Trigonal CsLi2CeCl6 from first principles

This crystal was built from CsNa2LaI6 (R3) by replacing I by Cl, then replacing La by Ce, then replacing Na by Li.

Structure relaxed by PBEsol in our DFT code. Also run on that structure: the hybrid HSE06 (VASP).

Computing times, on virtual CPUs of a shared AMD EPYC server
Method | k-points | One run
PBEsol (our DFT code) | 5×5×5 | 55 s on 2 CPUs
r2SCAN (our DFT code) | 5×5×5 | 1.9 min on 6 CPUs
r2SCAN+SOC (VASP) | 5×5×5 | not given
MGGAC (VASP) | 5×5×5 | not given
HSE06 (VASP) | 3×3×3 | not given
PBE0 (our DFT code) | 3×3×3 | 1.8 min on 8 CPUs
One run is the wall time to compute the 10-atom cell from scratch, at fixed geometry with those k-points, plus any analysis of its bands, orbitals and charges, which differs between methods. Semilocal runs correct the energies, forces and stresses of PBE0 (our DFT code) for a coarse k-mesh, and a single run's time leaves them out.

An atom moved by 3.1 Å as the cell relaxed, so its bonds may not be those that it was built with. The cell's proportions changed by 37% as it relaxed. Bulk CsLi2CeCl6 was computed with parallel spins. At its relaxed geometry under PBEsol, the lower of two antiparallel starts ends within 15 meV per magnetic atom, so the true order is left open.

The crystal is trigonal (R-3). Its primitive cell in JSON:
{"lattice_angstrom": [[3.3218, 1.9178, 8.1961], [-3.3218, 1.9178, 8.1961], [0.0, -3.8357, 8.1961]], "species": ["Li", "Li", "Cl", "Cl", "Cl", "Cl", "Cl", "Cl", "Cs", "Ce"], "fractional": [[0.8121, 0.8121, 0.8121], [0.1522, 0.1522, 0.1522], [0.19, 0.5409, 0.8905], [0.5409, 0.8905, 0.19], [0.8905, 0.19, 0.5409], [0.4234, 0.0738, 0.7743], [0.0738, 0.7743, 0.4234], [0.7743, 0.4234, 0.0738], [0.9821, 0.9821, 0.9821], [0.4822, 0.4822, 0.4822]]}

At 0 K, PBEsol finds no imaginary vibration at the zone centre.

Method | Band gap (eV) | Formation energy (eV/atom) | Spin moment per atom (μB) | Volume per atom (Å³)
PBEsol | 0.32 | −2.060 | 0.10 | 31.33
HSE06 | 4.84 | n/a | 0.10 | n/a

In PBEsol the valence edge is mainly Ce f; the conduction edge is mainly Ce f. The machine-learned potential MACE-MPA-0 disagrees on the volume per atom, giving 34.28 Å³.